InGa2AlSe4 (P3m1)

The starting structure is that of GaSe (P6_3mc), with 1/4 of the Ga replaced by In and 1/4 of the Ga replaced by Al in one ordered arrangement.

Structure relaxed by PBE+D3(BJ) in the program VASP. Also run on that structure: the hybrid HSE06@PBE (GPAW) and r2SCAN+D4 (VASP). Relaxed separately: the machine-learned potential PET-MAD-S 1.6+D3(BJ).

Computing times, on virtual CPUs of a shared server
Method | k-points | One run
PBE+D3(BJ) (VASP) | 8×8×1 | not given
r2SCAN+D4 (VASP) | 8×8×1 | not given
HSE06@PBE (GPAW) | 5×5×1 | 2.8 min on 4 CPUs
PET-MAD-S 1.6+D3(BJ) | n/a | under 1 s on 1 CPU
One run is the wall time to compute the 16-atom cell from scratch, at fixed geometry with those k-points, plus any analysis of its bands, orbitals and charges, which differs between methods.

The HSE06@PBE k-mesh misses a band edge, which was reached by a step of 0.12 eV along the PBE+D3(BJ) bands.

The crystal is trigonal (P3m1). Its primitive cell in fractional coordinates:
a, b, c = 3.82, 3.82, 32.472 Å; α, β, γ = 90°, 90°, 120°
Al 0.3333 0.6667 0.2939
Al 0 0 0.4626
Ga 0 0 0.5391
Ga 0 0 0.0378
Ga 0.6667 0.3333 0.7939
Ga 0 0 0.9625
Se 0 0 0.67
Se 0.6667 0.3333 0.9268
Se 0.6667 0.3333 0.0734
Se 0 0 0.3286
Se 0 0 0.1687
Se 0.3333 0.6667 0.575
Se 0 0 0.8297
Se 0.3333 0.6667 0.4279
In 0.3333 0.6667 0.2121
In 0.6667 0.3333 0.7132

Band gap (eV): PBE+D3(BJ) gives 0.86, HSE06@PBE gives 1.50, r2SCAN+D4 gives 1.12
Formation energy (eV/atom): PBE+D3(BJ) gives −0.546, PET-MAD-S 1.6+D3(BJ) gives −0.699
Volume per atom (Å³): PBE+D3(BJ) gives 25.65, PET-MAD-S 1.6+D3(BJ) gives 25.54
Bulk modulus (GPa): PET-MAD-S 1.6+D3(BJ) gives 34
Harmonic-mean hole mass (m_e): PBE+D3(BJ) gives 0.28

In PBE+D3(BJ) the valence edge is mainly Se p.

At 0 K, PET-MAD-S 1.6+D3(BJ) finds no imaginary vibration in a supercell of 64 atoms.